Relaxed structures: AlWCN

In AlWCN, every Al atom was replaced by Si or Ga. Each began in the structure of AlWCN, and the atoms and the lattice relaxed within its symmetry.

AlWCN (P3m1), relaxed in AM05 (VASP):
{"group": "P3m1", "cell": {"a": 3.097, "c": 5.64}, "sites": [["Al", "1a", 0, 0, 0.8821], ["C", "1a", 0, 0, 0.5221], ["N", "1c", "2/3", "1/3", 0.9898], ["W", "1c", "2/3", "1/3", 0.356]]}

AlWCN (P3m1), relaxed in OFR2 (VASP):
{"group": "P3m1", "cell": {"a": 3.107, "c": 5.658}, "sites": [["Al", "1a", 0, 0, 0.8818], ["C", "1a", 0, 0, 0.5229], ["N", "1c", "2/3", "1/3", 0.9887], ["W", "1c", "2/3", "1/3", 0.3565]]}

SiWCN (P3m1), relaxed in r2SCAN (our DFT code):
{"group": "P3m1", "cell": {"a": 2.91, "c": 5.922}, "sites": [["C", "1a", 0, 0, 0.5607], ["N", "1c", "2/3", "1/3", 0.9736], ["Si", "1a", 0, 0, 0.8652], ["W", "1c", "2/3", "1/3", 0.3505]]}

SiWCN (P3m1), relaxed in PBEsol (our DFT code):
{"group": "P3m1", "cell": {"a": 2.9, "c": 5.91}, "sites": [["C", "1a", 0, 0, 0.559], ["N", "1c", "2/3", "1/3", 0.9779], ["Si", "1a", 0, 0, 0.8646], ["W", "1c", "2/3", "1/3", 0.3486]]}

SiWCN (P3m1), relaxed in AM05 (VASP):
{"group": "P3m1", "cell": {"a": 2.897, "c": 5.908}, "sites": [["C", "1a", 0, 0, 0.559], ["N", "1c", "2/3", "1/3", 0.9778], ["Si", "1a", 0, 0, 0.8649], ["W", "1c", "2/3", "1/3", 0.3484]]}

SiWCN (P3m1), relaxed in OFR2 (VASP):
{"group": "P3m1", "cell": {"a": 2.906, "c": 5.952}, "sites": [["C", "1a", 0, 0, 0.5601], ["N", "1c", "2/3", "1/3", 0.977], ["Si", "1a", 0, 0, 0.8642], ["W", "1c", "2/3", "1/3", 0.3488]]}

GaWCN (P3m1), relaxed in PBEsol (our DFT code):
{"group": "P3m1", "cell": {"a": 3.126, "c": 5.716}, "sites": [["C", "1a", 0, 0, 0.5185], ["Ga", "1a", 0, 0, 0.8719], ["N", "1c", "2/3", "1/3", 0.0028], ["W", "1c", "2/3", "1/3", 0.3568]]}

GaWCN (P3m1), relaxed in AM05 (VASP):
{"group": "P3m1", "cell": {"a": 3.123, "c": 5.714}, "sites": [["C", "1a", 0, 0, 0.5191], ["Ga", "1a", 0, 0, 0.8724], ["N", "1c", "2/3", "1/3", 0.0018], ["W", "1c", "2/3", "1/3", 0.3567]]}

GaWCN (P3m1), relaxed in OFR2 (VASP):
{"group": "P3m1", "cell": {"a": 3.136, "c": 5.731}, "sites": [["C", "1a", 0, 0, 0.5192], ["Ga", "1a", 0, 0, 0.8727], ["N", "1c", "2/3", "1/3", 0.001], ["W", "1c", "2/3", "1/3", 0.3571]]}

GaWCN (P3m1), held on the lattice of AlWCN, relaxed in r2SCAN (our DFT code):
{"group": "P3m1", "cell": {"a": 3.111, "c": 5.64}, "sites": [["C", "1a", 0, 0, 0.5199], ["Ga", "1a", 0, 0, 0.8726], ["N", "1c", "2/3", "1/3", 0.9996], ["W", "1c", "2/3", "1/3", 0.3579]]}

GaWCN (P3m1), held on the lattice of AlWCN, relaxed in PBEsol (our DFT code):
{"group": "P3m1", "cell": {"a": 3.099, "c": 5.641}, "sites": [["C", "1a", 0, 0, 0.5204], ["Ga", "1a", 0, 0, 0.8718], ["N", "1c", "2/3", "1/3", 0.0011], ["W", "1c", "2/3", "1/3", 0.3567]]}

GaWCN (P3m1), held on the lattice of AlWCN, relaxed in AM05 (VASP):
{"group": "P3m1", "cell": {"a": 3.097, "c": 5.64}, "sites": [["C", "1a", 0, 0, 0.5209], ["Ga", "1a", 0, 0, 0.8723], ["N", "1c", "2/3", "1/3", 0.0002], ["W", "1c", "2/3", "1/3", 0.3566]]}

GaWCN (P3m1), held on the lattice of AlWCN, relaxed in OFR2 (VASP):
{"group": "P3m1", "cell": {"a": 3.107, "c": 5.658}, "sites": [["C", "1a", 0, 0, 0.5211], ["Ga", "1a", 0, 0, 0.8725], ["N", "1c", "2/3", "1/3", 0.9994], ["W", "1c", "2/3", "1/3", 0.3569]]}
